Relaxed structures: SnGe3

Films of SnGe3 with (110) faces were cut to different thicknesses. Hydrogen caps every broken bond. Indices refer to the conventional cell of the ordered crystal (Pmm2). On the hexagonal axes of the simpler crystal in which Ge and Sn aren't told apart, (110) is of the type {11-22}. The in-plane lattice was held at the bulk's, and all atoms relaxed.

The (110) surface of SnGe3 (Pmm2), 3.5 Å film, hydrogen-capped, relaxed in r2SCAN:
20
Lattice="7.2399 0 0 0 8.0131 0 0 0 17.102" pbc="T T F"
H 5.471 5.545 6.066
H 5.565 1.398 6.32
H 1.91 2.013 6.619
H 1.607 6.042 6.618
H 4.377 3.247 7.091
H 6.595 7.408 7.279
Sn 4.707 4.891 7.453
Ge 6.267 0.862 7.566
Ge 1.206 1.836 7.973
Ge 2.341 5.855 7.956
Ge 2.341 0 9.146
Ge 1.206 4.019 9.129
Ge 6.267 4.993 9.536
Sn 4.707 0.965 9.649
H 6.595 6.46 9.823
H 4.377 2.608 10.011
H 1.91 3.842 10.483
H 1.607 7.826 10.484
H 5.565 4.457 10.782
H 5.471 0.311 11.036

The (110) surface of SnGe3 (Pmm2), 3.5 Å film, hydrogen-capped, relaxed in PBEsol:
20
Lattice="7.2315 0 0 0 7.9916 0 0 0 17.102" pbc="T T F"
H 5.472 5.571 6.077
H 5.537 1.429 6.329
H 1.919 2.012 6.611
H 1.598 6.033 6.609
H 4.401 3.224 7.071
H 6.569 7.367 7.262
Sn 4.706 4.879 7.453
Ge 6.255 0.859 7.567
Ge 1.204 1.831 7.973
Ge 2.34 5.838 7.955
Ge 2.34 0.002 9.147
Ge 1.204 4.009 9.129
Ge 6.255 4.981 9.535
Sn 4.706 0.96 9.649
H 6.569 6.464 9.84
H 4.401 2.616 10.031
H 1.919 3.827 10.491
H 1.598 7.798 10.493
H 5.537 4.411 10.773
H 5.472 0.269 11.025

The (110) surface of SnGe3 (Pmm2), 7.1 Å film, hydrogen-capped, relaxed in r2SCAN:
28
Lattice="7.2399 0 0 0 8.0131 0 0 0 20.6475" pbc="T T F"
H 5.415 5.623 6.112
H 5.64 1.549 6.193
H 2.005 2.083 6.724
H 1.523 5.974 6.689
H 6.685 7.479 6.986
H 4.366 3.277 7.105
Ge 6.298 0.891 7.403
Sn 4.68 4.923 7.495
Ge 1.204 1.855 8.019
Ge 2.277 5.832 8.024
Ge 2.298 8.003 9.216
Ge 1.18 4.008 9.267
Sn 4.821 0.675 9.558
Ge 6.135 4.804 9.685
Ge 6.135 6.907 10.963
Sn 4.821 3.022 11.089
Ge 2.298 3.707 11.432
Ge 1.18 7.703 11.381
Ge 1.204 1.843 12.629
Ge 2.277 5.878 12.624
Ge 6.298 2.807 13.245
Sn 4.68 6.787 13.153
H 4.366 0.421 13.543
H 6.685 4.231 13.661
H 2.005 1.614 13.924
H 1.523 5.737 13.959
H 5.64 2.148 14.455
H 5.415 6.087 14.535

The (110) surface of SnGe3 (Pmm2), 7.1 Å film, hydrogen-capped, relaxed in PBEsol:
28
Lattice="7.2315 0 0 0 7.9916 0 0 0 20.6475" pbc="T T F"
H 5.603 1.656 6.228
H 5.43 5.748 6.173
H 2.032 2.094 6.725
H 1.497 5.966 6.686
H 6.638 7.483 6.914
H 4.41 3.303 7.008
Ge 6.285 0.92 7.398
Sn 4.677 4.941 7.497
Ge 1.209 1.855 8.022
Ge 2.268 5.817 8.028
Ge 2.296 7.985 9.217
Ge 1.177 3.997 9.271
Sn 4.817 0.677 9.554
Ge 6.122 4.787 9.687
Ge 6.122 6.892 10.961
Sn 4.817 3.011 11.094
Ge 2.296 3.695 11.431
Ge 1.177 7.683 11.376
Ge 1.209 1.832 12.626
Ge 2.268 5.862 12.619
Ge 6.285 2.768 13.25
Sn 4.677 6.738 13.15
H 4.41 0.385 13.64
H 6.638 4.196 13.734
H 2.032 1.593 13.922
H 1.497 5.714 13.961
H 5.603 2.031 14.419
H 5.43 5.931 14.474

The (110) surface of SnGe3 (Pmm2), 10.6 Å film, hydrogen-capped, relaxed in r2SCAN:
36
Lattice="7.2399 0 0 0 8.0131 0 0 0 24.193" pbc="T T F"
H 5.363 5.667 6.07
H 5.689 1.593 6.166
H 1.484 5.975 6.75
H 2.055 2.053 6.777
H 6.683 7.487 6.937
H 4.371 3.294 7.057
Ge 6.315 0.897 7.372
Sn 4.67 4.939 7.458
Ge 1.218 1.826 8.051
Ge 2.272 5.814 8.065
Ge 1.171 3.981 9.293
Ge 2.308 7.983 9.268
Sn 4.828 0.696 9.524
Ge 6.138 4.831 9.641
Ge 6.151 6.934 10.925
Sn 4.814 3.05 11.04
Ge 2.276 3.698 11.474
Ge 1.199 7.7 11.454
Ge 1.199 1.853 12.739
Ge 2.276 5.855 12.719
Sn 4.814 6.503 13.153
Ge 6.151 2.618 13.268
Ge 6.138 4.722 14.552
Sn 4.828 0.844 14.67
Ge 2.308 1.569 14.925
Ge 1.171 5.571 14.9
Ge 2.272 3.738 16.129
Ge 1.218 7.726 16.142
Sn 4.67 4.614 16.735
Ge 6.315 0.643 16.821
H 4.371 6.259 17.136
H 6.683 2.066 17.257
H 1.484 3.577 17.443
H 2.055 7.5 17.416
H 5.689 7.96 18.027
H 5.363 3.885 18.123

The (110) surface of SnGe3 (Pmm2), 10.6 Å film, hydrogen-capped, relaxed in PBEsol:
36
Lattice="7.2315 0 0 0 7.9916 0 0 0 24.193" pbc="T T F"
H 5.371 5.714 6.103
H 5.66 1.629 6.181
H 2.078 2.06 6.78
H 1.46 5.969 6.751
H 6.652 7.451 6.916
H 4.4 3.279 7.028
Ge 6.306 0.898 7.374
Sn 4.663 4.933 7.467
Ge 1.221 1.819 8.055
Ge 2.264 5.795 8.071
Ge 1.164 3.966 9.299
Ge 2.31 7.961 9.274
Sn 4.825 0.702 9.525
Ge 6.127 4.823 9.646
Ge 6.144 6.926 10.928
Sn 4.806 3.048 11.046
Ge 2.271 3.687 11.476
Ge 1.201 7.681 11.456
Ge 1.201 1.846 12.737
Ge 2.271 5.84 12.717
Sn 4.806 6.479 13.147
Ge 6.144 2.601 13.265
Ge 6.127 4.704 14.547
Sn 4.825 0.833 14.668
Ge 2.31 1.566 14.919
Ge 1.164 5.561 14.894
Ge 2.264 3.732 16.122
Ge 1.221 7.708 16.138
Sn 4.663 4.594 16.726
Ge 6.306 0.638 16.819
H 4.4 6.248 17.165
H 6.652 2.076 17.277
H 1.46 3.558 17.442
H 2.078 7.467 17.413
H 5.66 7.898 18.012
H 5.371 3.814 18.09
